Relaxed structures: Ga4AlNP4

In Ga4AlNP4, every Ga atom was replaced by B or In. Each began in the structure of Ga4AlNP4, and the atoms and the lattice relaxed within its symmetry.

In4AlNP4 (R3m), unstable to distortion according to a learned potential, relaxed in PBEsol (VASP):
{"group": "R3m", "cell": {"a": 3.965, "c": 49.153}, "sites": [["Al", "3a", 0, 0, 0.5947], ["In", "3a", 0, 0, 0.2087], ["In", "3a", 0, 0, 0.3995], ["In", "3a", 0, 0, 0.804], ["In", "3a", 0, 0, 0.9951], ["N", "3a", 0, 0, 0.2531], ["P", "3a", 0, 0, 0.0464], ["P", "3a", 0, 0, 0.4508], ["P", "3a", 0, 0, 0.6423], ["P", "3a", 0, 0, 0.8553]]}

In4AlNP4 (R3m), held on the lattice of Ga4AlNP4, relaxed in r2SCAN (VASP):
{"group": "R3m", "cell": {"a": 3.714, "c": 45.751}, "sites": [["Al", "3a", 0, 0, 0.5937], ["In", "3a", 0, 0, 0.2096], ["In", "3a", 0, 0, 0.3995], ["In", "3a", 0, 0, 0.8043], ["In", "3a", 0, 0, 0.9947], ["N", "3a", 0, 0, 0.2552], ["P", "3a", 0, 0, 0.0458], ["P", "3a", 0, 0, 0.4506], ["P", "3a", 0, 0, 0.6413], ["P", "3a", 0, 0, 0.8554]]}

In4AlNP4 (R3m), held on the lattice of Ga4AlNP4, relaxed in PBEsol (VASP):
{"group": "R3m", "cell": {"a": 3.706, "c": 45.661}, "sites": [["Al", "3a", 0, 0, 0.5932], ["In", "3a", 0, 0, 0.2099], ["In", "3a", 0, 0, 0.3995], ["In", "3a", 0, 0, 0.8044], ["In", "3a", 0, 0, 0.9946], ["N", "3a", 0, 0, 0.2556], ["P", "3a", 0, 0, 0.0456], ["P", "3a", 0, 0, 0.4506], ["P", "3a", 0, 0, 0.6411], ["P", "3a", 0, 0, 0.8555]]}
